Relaxed structures: HfSTe

In HfSTe, one S atom in 9 was replaced by P, As or I. All runs used one cell of 27 atoms, in which the atoms and the lattice relaxed.

HfSTe (P3m1), relaxed in r2SCAN+D3(BJ) (VASP):
{"group": "P3m1", "cell": {"a": 3.789, "c": 6.364}, "sites": [["Hf", "1b", "1/3", "2/3", 0.0306], ["S", "1c", "2/3", "1/3", 0.2325], ["Te", "1a", 0, 0, 0.737]]}

P substituting for S in HfSTe (P3m1), 1 in 9, relaxed in r2SCAN+D3(BJ) (VASP):
{"group": "R3m", "cell": {"a": 11.303, "c": 19.209}, "sites": [["Hf", "9b", 0.2171, 0.1085, 0.8758], ["Hf", "9b", 0.2217, 0.1109, 0.5466], ["Hf", "9b", 0.2218, 0.4436, 0.8784], ["P", "3a", 0, 0, 0.8066], ["S", "3a", 0, 0, 0.1454], ["S", "3a", 0, 0, 0.4793], ["S", "18c", 0.0008, 0.3357, 0.8117], ["Te", "9b", 0.109, 0.5545, 0.3108], ["Te", "9b", 0.1109, 0.2217, 0.3111], ["Te", "9b", 0.1109, 0.2219, 0.9767]]}

P substituting for S in HfSTe (P3m1), 1 in 9, relaxed in PBE+D3(BJ) (GPAW):
{"group": "R3m", "cell": {"a": 11.19, "c": 18.706}, "sites": [["Hf", "9b", 0.2176, 0.1088, 0.8756], ["Hf", "9b", 0.2215, 0.1108, 0.5468], ["Hf", "9b", 0.2217, 0.4435, 0.8784], ["P", "3a", 0, 0, 0.8019], ["S", "3a", 0, 0, 0.1415], ["S", "3a", 0, 0, 0.4755], ["S", "18c", 0.0005, 0.3357, 0.8078], ["Te", "9b", 0.1087, 0.5544, 0.3151], ["Te", "9b", 0.1108, 0.2216, 0.315], ["Te", "9b", 0.1108, 0.2216, 0.9806]]}

As substituting for S in HfSTe (P3m1), 1 in 9, relaxed in r2SCAN+D3(BJ) (VASP):
{"group": "R3m", "cell": {"a": 11.316, "c": 19.255}, "sites": [["As", "3a", 0, 0, 0.8006], ["Hf", "9b", 0.2199, 0.11, 0.876], ["Hf", "9b", 0.2218, 0.1109, 0.547], ["Hf", "9b", 0.2218, 0.4436, 0.8788], ["S", "3a", 0, 0, 0.146], ["S", "3a", 0, 0, 0.48], ["S", "18c", 0.001, 0.3366, 0.8121], ["Te", "9b", 0.1089, 0.5544, 0.3109], ["Te", "9b", 0.1106, 0.2212, 0.9763], ["Te", "9b", 0.1108, 0.2216, 0.3112]]}

I substituting for S in HfSTe (P3m1), 1 in 9, relaxed in r2SCAN+D3(BJ) (VASP):
{"group": "R3m", "cell": {"a": 11.406, "c": 19.635}, "sites": [["Hf", "9b", 0.2142, 0.4283, 0.5501], ["Hf", "9b", 0.2215, 0.1108, 0.2136], ["Hf", "9b", 0.2217, 0.4434, 0.2117], ["I", "3a", 0, 0, 0.7923], ["S", "3a", 0, 0, 0.1477], ["S", "3a", 0, 0, 0.4801], ["S", "18c", 0.0004, 0.3345, 0.8135], ["Te", "9b", 0.1092, 0.2184, 0.6424], ["Te", "9b", 0.1099, 0.2199, 0.9733], ["Te", "9b", 0.1106, 0.5553, 0.9751]]}

I substituting for S in HfSTe (P3m1), 1 in 9, relaxed in PBE+D3(BJ) (GPAW):
{"group": "R3m", "cell": {"a": 11.273, "c": 19.152}, "sites": [["Hf", "9b", 0.2149, 0.4297, 0.5499], ["Hf", "9b", 0.2218, 0.1109, 0.2133], ["Hf", "9b", 0.2219, 0.4437, 0.2116], ["I", "3a", 0, 0, 0.7899], ["S", "3a", 0, 0, 0.1439], ["S", "3a", 0, 0, 0.4759], ["S", "18c", 0.0002, 0.3327, 0.1428], ["Te", "9b", 0.1096, 0.2192, 0.646], ["Te", "9b", 0.11, 0.2201, 0.9779], ["Te", "9b", 0.1105, 0.5552, 0.9792]]}
